Relaxed structures: TiNbH4

One point defect at a time was put into TiNbH4: H vacancy (4-fold site); Ti vacancy; Nb-on-Ti antisite. The perfect cell has 24 atoms. Its lattice was held, and the atoms relaxed.

A neutral H vacancy (4-fold site) in TiNbH4 (R-3m), 24-atom cell, relaxed in PBEsol (VASP):
{"group": "R3m", "cell": {"a": 6.297, "c": 15.398}, "sites": [["H", "3a", 0, 0, 0.1227], ["H", "3a", 0, 0, 0.3731], ["H", "3a", 0, 0, 0.6269], ["H", "9b", 0.0001, 0.5, 0.3735], ["H", "9b", 0.0007, 0.5004, 0.8771], ["H", "9b", 0.0022, 0.5011, 0.6263], ["H", "9b", 0.1675, 0.3349, 0.4564], ["Nb", "3a", 0, 0, 0.5002], ["Nb", "9b", 0.005, 0.5025, 0.5006], ["Ti", "3a", 0, 0, 0.9983], ["Ti", "9b", 0.1669, 0.3338, 0.3332]]}

A neutral Ti vacancy in TiNbH4 (R-3m), 24-atom cell, relaxed in PBEsol (VASP):
{"group": "R-3m", "cell": {"a": 6.297, "c": 15.398}, "sites": [["H", "6c", 0, 0, 0.1165], ["H", "6c", 0, 0, 0.3737], ["H", "18h", 0.001, 0.5005, 0.1231], ["H", "18h", 0.0031, 0.5016, 0.6263], ["Nb", "3b", 0, 0, 0.5], ["Nb", "9d", 0, 0.5, 0.5], ["Ti", "9e", 0, 0.5, 0]]}

A neutral Nb-on-Ti antisite in TiNbH4 (R-3m), 24-atom cell, relaxed in PBEsol (VASP):
{"group": "R-3m", "cell": {"a": 6.297, "c": 15.398}, "sites": [["H", "6c", 0, 0, 0.125], ["H", "6c", 0, 0, 0.3731], ["H", "18h", 0.0004, 0.5002, 0.1225], ["H", "18h", 0.0058, 0.5029, 0.3733], ["Nb", "3a", 0, 0, 0], ["Nb", "3b", 0, 0, 0.5], ["Nb", "9d", 0, 0.5, 0.5], ["Ti", "9e", 0, 0.5, 0]]}
